Relaxed structures: Si2N2O

In Si2N2O, one Si atom in 12 was replaced by B, Ga or Bi. All runs used one cell of 30 atoms, in which the atoms and the lattice relaxed.

Bi substituting for Si in Si2N2O (Cmc21), 1 in 12, spin-polarized, relaxed in PBE (VASP):
30
Lattice="-4.9077 2.82 4.5194 -5.0367 2.8242 -4.6628 -4.9312 -5.571 -0.0682" pbc="T T T"
O -5.659 1.315 -4.129
Si -8.829 -1.886 -3.119
Si -6.269 1.983 -2.76
N -8.067 -3.378 -2.629
N -10.505 -2.009 -2.63
N -7.982 2.176 -2.626
N -8.026 -0.602 -2.248
N -10.524 0.766 -2.242
Si -11.324 -0.723 -1.789
Si -8.833 0.883 -1.821
Si -6.375 -0.809 -1.697
N -5.628 0.794 -1.666
Si -3.892 0.909 -1.651
O -11.17 -0.997 -0.179
O -8.627 1.057 -0.209
O -13.574 1.171 -0.23
O -6.262 -1.363 -0.148
O -3.276 1.024 -0.113
Si -6.263 -0.854 1.411
Si -11.294 -0.708 1.442
Si -8.848 0.899 1.398
Si -3.672 0.839 1.483
N -5.364 0.607 1.597
N -10.532 0.821 1.786
N -7.914 -0.525 1.948
N -8.24 2.259 2.212
N -10.372 -1.87 2.331
N -7.966 -3.391 2.369
Si -8.721 -1.834 2.792
Bi -6.316 1.832 3.107
